Computed properties of Co2Rh2GeSi (Pmc21)

This crystal was modelled from Mn2Rh2GeSi (Pmc21; itself made from Mn2Co2SiGe by substitution) by replacing Mn by Co.

How was it computed?
Our DFT code relaxed the cell in PBEsol, with our DFT code's soft PAW datasets, plane waves to 420 eV, Gaussian smearing of 0.1 eV. That geometry also served for r2SCAN (our DFT code) and LDA (VASP).

Computing times, on virtual CPUs of a shared Intel Xeon (Granite Rapids) server
Method | k-points | One run
PBEsol (our DFT code) | 8×4×5 | 2.5 min on 6 CPUs
LDA (VASP) | 8×4×5 | not given
r2SCAN (our DFT code) | 8×4×5 | 5.7 min on 2 CPUs
One run is the wall time to compute the 12-atom cell from scratch, at fixed geometry with those k-points, plus any analysis of its bands, orbitals and charges, which differs between methods.

The density of states is a broadened average over interpolated bands, and can be 20% or more from the value at the Fermi level itself. Bulk Co2Rh2GeSi was computed with parallel spins. At its relaxed geometry under PBEsol, the lower of two antiparallel starts ends within 15 meV per magnetic atom, so the true order is left open.

Where are the atoms?
{"space_group": "Pmc21 (No. 26)", "abc_angstrom": [3.863, 7.434, 5.053], "angles": [90, 90, 90], "sites": [["Si", "2b", 0.5, 0.3563, 0.19], ["Co", "2b", 0.5, 0.0347, 0.0357], ["Co", "2a", 0, 0.5331, 0.4702], ["Ge", "2a", 0, 0.1418, 0.8088], ["Rh", "2b", 0.5, 0.6767, 0.1749], ["Rh", "2a", 0, 0.1915, 0.3204]]}

What does the calculation predict?
Property | Method and value
Formation energy (eV/atom) | PBEsol gives −0.454
Spin moment per atom (μB) | PBEsol gives 0.21, r2SCAN gives 0.46, LDA gives 0.14
Volume per atom (Å³) | PBEsol gives 12.09
Density of states within 0.4 eV of E_F (states/eV per atom) | PBEsol gives 0.86, r2SCAN gives 0.54, LDA gives 0.91

It has no band gap in PBEsol, and the states at the Fermi level are mainly Co d and Rh d. The machine-learned potential SevenNet-0 has no result, as it relaxes the parent to another structure.